Crystal record: Mg7EuRu4Fe (Imm2)

The starting structure is that of TbFe5Al7 (Imm2), with Tb replaced by Eu, Al replaced by Mg, and the Fe on one of its sites replaced by Ru.

VASP relaxed the atoms and the lattice in PBE+U, with PBE PAW potentials (Mg, Fe_pv, Ru_pv, Eu), a 520 eV cutoff, Gaussian smearing of 0.1 eV, U = 6 eV on Eu f and 6×6×6 k-points along the computed cell's own vectors. The spins are collinear and spin–orbit coupling is left out, so no moment has an orbital part. An atom's moment is the part within a sphere round it, so the atoms' moments needn't add up to the cell's. In a test, such moments on V to Ni lay typically 0.2 to 0.4 μB from measured ordered moments. In a test, a search of spin orders like the one below ended with antiparallel spins for three in four known antiferromagnets, and with parallel ones for seven in eight ferromagnets.

Computing times, on virtual CPUs of a shared Intel Xeon server
Method | k-points | Work | Runs | Total CPU time
PBE+U (VASP) | 6×6×6 | 1 cell of 13 atoms, relaxed | 6 | 24 h
A total includes any relaxation, mostly from another method's geometry, and further runs for band edges, spin states, other properties or references, whose cells and meshes can differ.

The PBE+U formation energy is against the pure elements, each relaxed by the same method, and has no fitted corrections. In a test on known compounds, such values lay typically 0.05 eV per atom from measured enthalpies, and over 0.18 in one case of ten. It doesn't show whether the crystal is stable against other compounds.

The crystal is orthorhombic (Imm2). Its 13-atom cell in fractional coordinates:
a, b, c = 7.233, 7.233, 7.233 Å; α, β, γ = 137.32°, 98.5°, 96.72°
Mg 0.3305 0.3305 0
Mg 0.6538 0.6538 0
Mg 0.3515 0.0092 0.3424
Mg 0.6668 0.0092 0.6576
Mg 0.2275 0.7275 0.5
Mg 0.7885 0.4995 0.2891
Mg 0.2104 0.4995 0.7109
Fe 0.7663 0.2663 0.5
Ru 0.9951 0.9969 0.481
Ru 0.9951 0.5141 0.9983
Ru 0.5159 0.9969 0.0017
Ru 0.5159 0.5141 0.519
Eu 0.9828 0.9828 0

Spin moments in μB, in the same order of atoms:
PBE+U: 0.00 0.01 0.01 0.01 0.00 0.01 0.01 −2.67 −0.14 −0.14 −0.14 −0.14 6.75

Property | Method and value
Net spin moment of the 13-atom cell | PBE+U gives 4.12 μB
Formation energy | PBE+U gives 0.017 eV/atom
Volume | PBE+U gives 18.37 Å³ per atom

In PBE+U the state given has antiparallel spins that don't cancel, and no gap or one of under 0.1 eV. Its spins started with sizes of 3 μB on Fe and 7 μB on Eu. The crystal was first relaxed from a start with the spin of Eu opposed to those of the 3d metals, and two other patterns of signs were then tried at that geometry. The first state is the one given. The nearest other had parallel spins, with a net moment of 10.21 μB for this cell, and lay 26 meV per atom of Eu or Fe above it. An order that wasn't tried may lie lower. The relaxation kept the symmetry of the atoms and their starting spins. Any distortions of under 0.02 Å were then averaged out.